Relaxed structures: ScAg3Zn2

Films of ScAg3Zn2 with (10-10) faces were cut to different thicknesses. Each has the bulk's composition, and bare surfaces. The in-plane lattice was held at the bulk's, and all atoms relaxed.

ScAg3Zn2 (P63/mmc), relaxed in PBEsol:
{"group": "P6_3/mmc", "cell": {"a": 4.45, "c": 11.747}, "sites": [["Ag", "2a", 0, 0, 0], ["Ag", "4f", "1/3", "2/3", 0.1239], ["Sc", "2b", 0, 0, 0.25], ["Zn", "4f", "1/3", "2/3", 0.6104]]}

ScAg3Zn2 (P63/mmc), relaxed in r2SCAN+D3(BJ)-ATM:
{"group": "P6_3/mmc", "cell": {"a": 4.482, "c": 11.713}, "sites": [["Ag", "2a", 0, 0, 0], ["Ag", "4f", "1/3", "2/3", 0.1166], ["Sc", "2b", 0, 0, 0.25], ["Zn", "4f", "1/3", "2/3", 0.6213]]}

The (10-10) surface of ScAg3Zn2 (P63/mmc), 3.9 Å film, relaxed in r2SCAN:
12
Lattice="4.4835 0 0 0 11.8852 0 0 0 15.5776" pbc="T T F"
Ag 0 1.565 6.285
Ag 0 4.378 6.285
Zn 0 7.136 6.744
Zn 0 10.692 6.744
Ag 2.242 0 7.789
Sc 2.242 2.971 7.792
Ag 2.242 5.943 7.789
Sc 2.242 8.914 7.785
Zn 0 1.193 8.833
Zn 0 4.75 8.833
Ag 0 7.507 9.293
Ag 0 10.321 9.293

The (10-10) surface of ScAg3Zn2 (P63/mmc), 3.9 Å film, relaxed in PBEsol:
12
Lattice="4.4553 0 0 0 11.7066 0 0 0 15.5776" pbc="T T F"
Ag 0 1.528 6.307
Ag 0 4.325 6.307
Zn 0 7.041 6.734
Zn 0 10.519 6.734
Sc 2.228 2.927 7.736
Ag 2.228 0 7.789
Ag 2.228 5.853 7.789
Sc 2.228 8.78 7.842
Zn 0 1.188 8.844
Zn 0 4.666 8.844
Ag 0 7.382 9.27
Ag 0 10.178 9.27

The (10-10) surface of ScAg3Zn2 (P63/mmc), 3.9 Å film, relaxed in r2SCAN+D3(BJ)-ATM:
12
Lattice="4.47 0 0 0 11.7996 0 0 0 15.5776" pbc="T T F"
Ag 0 1.542 6.286
Ag 0 4.357 6.286
Zn 0 7.107 6.739
Zn 0 10.593 6.739
Ag 2.235 0 7.789
Sc 2.235 2.95 7.79
Ag 2.235 5.9 7.789
Sc 2.235 8.85 7.788
Zn 0 1.207 8.839
Zn 0 4.693 8.839
Ag 0 7.442 9.291
Ag 0 10.257 9.291

The (10-10) surface of ScAg3Zn2 (P63/mmc), 7.7 Å film, relaxed in r2SCAN:
24
Lattice="4.4835 0 0 0 11.8852 0 0 0 19.444" pbc="T T F"
Ag 0 1.46 6.218
Ag 0 4.483 6.218
Zn 0 7.512 6.842
Zn 0 10.315 6.842
Ag 2.242 6.046 7.344
Ag 2.242 11.782 7.344
Sc 2.242 2.971 7.705
Sc 2.242 8.914 8.284
Zn 0 1.535 8.751
Zn 0 4.407 8.751
Ag 0 6.973 9.428
Ag 0 10.855 9.428
Ag 2.242 1.03 10.016
Ag 2.242 4.912 10.016
Zn 2.242 7.478 10.693
Zn 2.242 10.35 10.693
Sc 0 2.971 11.16
Sc 0 8.914 11.739
Ag 0 0.103 12.1
Ag 0 5.839 12.1
Zn 2.242 1.57 12.602
Zn 2.242 4.373 12.602
Ag 2.242 7.402 13.226
Ag 2.242 10.425 13.226

The (10-10) surface of ScAg3Zn2 (P63/mmc), 7.7 Å film, relaxed in PBEsol:
24
Lattice="4.4553 0 0 0 11.7066 0 0 0 19.444" pbc="T T F"
Ag 0 1.415 6.303
Ag 0 4.438 6.303
Zn 0 7.346 6.794
Zn 0 10.214 6.794
Ag 2.228 5.931 7.426
Ag 2.228 11.628 7.426
Sc 2.228 2.927 7.701
Sc 2.228 8.78 8.185
Zn 0 1.548 8.834
Zn 0 4.305 8.834
Ag 0 6.887 9.374
Ag 0 10.673 9.374
Ag 2.228 1.033 10.07
Ag 2.228 4.82 10.07
Zn 2.228 7.402 10.61
Zn 2.228 10.158 10.61
Sc 0 2.927 11.259
Sc 0 8.78 11.743
Ag 0 0.078 12.018
Ag 0 5.775 12.018
Zn 2.228 1.492 12.65
Zn 2.228 4.361 12.65
Ag 2.228 7.268 13.141
Ag 2.228 10.292 13.141

The (10-10) surface of ScAg3Zn2 (P63/mmc), 7.7 Å film, relaxed in r2SCAN+D3(BJ)-ATM:
24
Lattice="4.47 0 0 0 11.7996 0 0 0 19.444" pbc="T T F"
Ag 0 1.437 6.231
Ag 0 4.462 6.231
Zn 0 7.452 6.83
Zn 0 10.248 6.83
Ag 2.235 5.999 7.366
Ag 2.235 11.701 7.366
Sc 2.235 2.95 7.704
Sc 2.235 8.85 8.269
Zn 0 1.531 8.764
Zn 0 4.368 8.764
Ag 0 6.931 9.415
Ag 0 10.769 9.415
Ag 2.235 1.031 10.029
Ag 2.235 4.869 10.029
Zn 2.235 7.431 10.68
Zn 2.235 10.268 10.68
Sc 0 2.95 11.175
Sc 0 8.85 11.74
Ag 0 0.099 12.078
Ag 0 5.801 12.078
Zn 2.235 1.552 12.614
Zn 2.235 4.348 12.614
Ag 2.235 7.337 13.213
Ag 2.235 10.362 13.213

The (10-10) surface of ScAg3Zn2 (P63/mmc), 11.6 Å film, relaxed in r2SCAN:
36
Lattice="4.4835 0 0 0 11.8852 0 0 0 23.3105" pbc="T T F"
Ag 0 1.553 6.304
Ag 0 4.39 6.304
Zn 0 7.269 6.699
Zn 0 10.559 6.699
Ag 2.242 5.998 7.381
Ag 2.242 11.83 7.381
Sc 2.242 8.914 7.95
Sc 2.242 2.971 7.989
Zn 0 1.2 8.825
Zn 0 4.743 8.825
Ag 0 7.462 9.319
Ag 0 10.366 9.319
Ag 2.242 0.893 10.11
Ag 2.242 5.05 10.11
Zn 2.242 7.649 10.723
Zn 2.242 10.178 10.723
Sc 0 2.971 11.095
Ag 0 0 11.655
Ag 0 5.943 11.655
Sc 0 8.914 12.215
Zn 2.242 1.707 12.587
Zn 2.242 4.236 12.587
Ag 2.242 6.835 13.2
Ag 2.242 10.992 13.2
Ag 0 1.519 13.992
Ag 0 4.423 13.992
Zn 0 7.143 14.485
Zn 0 10.685 14.485
Sc 2.242 8.914 15.321
Sc 2.242 2.971 15.361
Ag 2.242 0.056 15.929
Ag 2.242 5.887 15.929
Zn 0 1.326 16.612
Zn 0 4.617 16.612
Ag 0 7.495 17.006
Ag 0 10.332 17.006

The (10-10) surface of ScAg3Zn2 (P63/mmc), 11.6 Å film, relaxed in PBEsol:
36
Lattice="4.4553 0 0 0 11.7066 0 0 0 23.3105" pbc="T T F"
Ag 0 1.517 6.361
Ag 0 4.336 6.361
Zn 0 7.171 6.696
Zn 0 10.389 6.696
Ag 2.228 5.906 7.458
Ag 2.228 11.653 7.458
Sc 2.228 2.927 7.976
Sc 2.228 8.78 7.957
Zn 0 1.196 8.871
Zn 0 4.657 8.871
Ag 0 7.344 9.304
Ag 0 10.216 9.304
Ag 2.228 0.927 10.147
Ag 2.228 4.927 10.147
Zn 2.228 7.517 10.685
Zn 2.228 10.042 10.685
Sc 0 2.927 11.149
Ag 0 0 11.655
Ag 0 5.853 11.655
Sc 0 8.78 12.161
Zn 2.228 1.664 12.625
Zn 2.228 4.189 12.625
Ag 2.228 6.78 13.164
Ag 2.228 10.78 13.164
Ag 0 1.491 14.007
Ag 0 4.362 14.007
Zn 0 7.05 14.44
Zn 0 10.51 14.44
Sc 2.228 8.78 15.335
Sc 2.228 2.927 15.354
Ag 2.228 0.053 15.852
Ag 2.228 5.8 15.852
Zn 0 1.318 16.614
Zn 0 4.535 16.614
Ag 0 7.371 16.949
Ag 0 10.189 16.949

The (10-10) surface of ScAg3Zn2 (P63/mmc), 11.6 Å film, relaxed in r2SCAN+D3(BJ)-ATM:
36
Lattice="4.47 0 0 0 11.7996 0 0 0 23.3105" pbc="T T F"
Ag 0 1.532 6.31
Ag 0 4.368 6.31
Zn 0 7.263 6.696
Zn 0 10.437 6.696
Ag 2.235 5.965 7.391
Ag 2.235 11.734 7.391
Sc 2.235 2.95 7.99
Sc 2.235 8.85 7.971
Zn 0 1.191 8.826
Zn 0 4.709 8.826
Ag 0 7.403 9.322
Ag 0 10.296 9.322
Ag 2.235 0.888 10.11
Ag 2.235 5.012 10.11
Zn 2.235 7.593 10.729
Zn 2.235 10.106 10.729
Sc 0 2.95 11.094
Ag 0 0 11.655
Ag 0 5.9 11.655
Sc 0 8.85 12.217
Zn 2.235 1.693 12.582
Zn 2.235 4.207 12.582
Ag 2.235 6.788 13.2
Ag 2.235 10.912 13.2
Ag 0 1.504 13.989
Ag 0 4.396 13.989
Zn 0 7.091 14.484
Zn 0 10.609 14.484
Sc 2.235 2.95 15.339
Sc 2.235 8.85 15.32
Ag 2.235 0.065 15.92
Ag 2.235 5.834 15.92
Zn 0 1.363 16.614
Zn 0 4.537 16.614
Ag 0 7.431 17.001
Ag 0 10.268 17.001
